Computed properties of Sn3PbSi2 (Imm2)

Sn3PbSi2 was modelled from Sn3GeSi2 (Imm2; itself made from Si by substitution) by replacing Ge by Pb.

r2SCAN: meta-GGA DFT, gave the structure
PBEsol: plane-wave DFT, relaxed for itself
PET-OMAD-S: machine-learned potential, relaxed for itself
HISS: hybrid DFT, relaxed for itself

Computing times, on virtual CPUs of a shared AMD EPYC server
Method | k-points | One run
r2SCAN | 9×9×9 | 2.7 min on 1 CPU
PBEsol | 9×9×9 | 1.8 min on 1 CPU
r2SCAN+rVV10 | 9×9×9 | 2 min on 1 CPU
HSE06 | 7×7×7 | 1.9 min on 8 CPUs
HISS | 7×7×7 | 1.8 min on 8 CPUs
PET-OMAD-S | n/a | under 1 s on 1 CPU
One run is the wall time to compute the 6-atom cell from scratch, at fixed geometry with those k-points, plus any analysis of its bands, orbitals and charges, which differs between methods.

HISS tends to make a metal's bands too wide and its moments too large, so a GGA is often nearer to measurement. HISS is a doubly range-separated hybrid on PBE, with exact exchange only at middle range. The density of states is a broadened average over interpolated bands, and can be 20% or more from the value at the Fermi level itself.

data_Sn3PbSi2
_symmetry_space_group_name_H-M 'Imm2'
_symmetry_Int_Tables_number 44
_cell_length_a 4.397
_cell_length_b 4.428
_cell_length_c 18.898
_cell_angle_alpha 90
_cell_angle_beta 90
_cell_angle_gamma 90
loop_
_atom_site_label
_atom_site_fract_x
_atom_site_fract_y
_atom_site_fract_z
Si1 0 0 0.1713
Si2 0 0 0.826
Pb1 0.5 0 0.407
Sn1 0 0.5 0.2485
Sn2 0.5 0 0.0938
Sn3 0 0 0.5033

Formation energy (eV/atom): r2SCAN gives 0.201, PBEsol gives 0.212, PET-OMAD-S gives 0.197
Volume per atom (Å³): r2SCAN gives 30.67, PBEsol gives 30.34, PET-OMAD-S gives 30.27, HISS gives 29.83
Bulk modulus (GPa): PBEsol gives 49, PET-OMAD-S gives 47
Density of states at E_F (states/eV per atom): r2SCAN gives 0.04, PBEsol gives 0.08
Shear modulus (GPa): PBEsol gives 25, PET-OMAD-S gives 20
Debye temperature from elasticity (K): PBEsol gives 225, PET-OMAD-S gives 199
Highest phonon at Γ (cm⁻¹): r2SCAN gives 324, PBEsol gives 317, PET-OMAD-S gives 315

It has no band gap in r2SCAN.

At 0 K, r2SCAN finds no imaginary vibration at the zone centre. In r2SCAN it is unstable against its elements.